Relaxed structures: CaMgW2Se8

In CaMgW2Se8, every W atom was replaced by Mo or Te. Each began in the structure of CaMgW2Se8, and the atoms and the lattice relaxed within its symmetry.

CaMgTe2Se8 (I-4), held on the lattice of CaMgW2Se8, relaxed in PBEsol (GPAW) (doubtful):
{"group": "I-4", "cell": {"a": 6.164, "c": 16.439}, "sites": [["Ca", "2b", 0, 0, 0.5], ["Mg", "2d", 0, 0.5, 0.75], ["Se", "8g", 0.2026, 0.7861, 0.6556], ["Se", "8g", 0.2062, 0.7282, 0.8975], ["Te", "2a", 0, 0, 0], ["Te", "2c", 0, 0.5, 0.25]]}
